YHfTaO6 (P-31c)

YHfTaO6 was derived from YTiTaO6 (P-31c) by replacing Ti by Hf.

How was it computed?
VASP relaxed the cell in r2SCAN, with PBE PAW potentials (O, Y_sv, Hf_pv, Ta_pv), a 520 eV cutoff, Gaussian smearing of 0.02 eV. That geometry also served for the hybrid HSE06 (VASP). A copy was also relaxed with PBEsol (VASP) and the machine-learned potential SevenNet-l3i5.

Computing times, on virtual CPUs of a shared Intel Xeon server
Method | k-points | One run
r2SCAN (VASP) | 5×5×3 | 6.4 min on 1 CPU
PBEsol (VASP) | 5×5×3 | 4.2 min on 1 CPU
rSCAN (VASP) | 5×5×3 | 5.7 min on 2 CPUs
HSE06 (VASP) | 3×3×1 | 15 min on 2 CPUs
PBE0 (VASP) | 3×3×2 | 14 min on 16 CPUs
SevenNet-l3i5 | n/a | 1.2 s on 1 CPU
One run is the wall time to compute the 18-atom cell from scratch, at fixed geometry with those k-points, plus any analysis of its bands, orbitals and charges, which differs between methods. Semilocal runs correct the energies, forces and stresses of PBE0 (VASP) for a coarse k-mesh, and a single run's time leaves them out.

Where are the atoms?
The crystal is trigonal, P-31c (No. 163), with a = 5.335 Å, c = 9.586 Å. Its sites are O 12i (0.3610, 0.0110, 0.137); Hf 2c (1/3, 2/3, 1/4); Y 2b (0, 0, 0); Ta 2d (2/3, 1/3, 1/4). Y has 6 O at 2.31 Å; Hf has 6 O at 2.07 Å; Ta has 6 O at 1.99 Å.

What does the calculation predict?
Property | Method and value
Band gap (eV) | r2SCAN gives 4.68, HSE06 gives 5.77, PBEsol gives 4.10
Formation energy (eV/atom) | r2SCAN gives −3.635, PBEsol gives −3.398, SevenNet-l3i5 gives −3.308
Volume per atom (Å³) | r2SCAN gives 13.12, PBEsol gives 12.98, SevenNet-l3i5 gives 13.45
Mean static permittivity | PBEsol gives 23.7
Bulk modulus (GPa) | r2SCAN gives 164, PBEsol gives 161, SevenNet-l3i5 gives 147
Harmonic-mean electron mass (m_e) | r2SCAN gives 1.170, PBEsol gives 1.068
Mean electronic permittivity | PBEsol gives 4.55
Shear modulus (GPa) | r2SCAN gives 79, PBEsol gives 76, SevenNet-l3i5 gives 72

In r2SCAN the gap is nearly direct; the valence edge is mainly O p.

What is known of its stability?
At 0 K, PBEsol finds no imaginary vibration at the zone centre.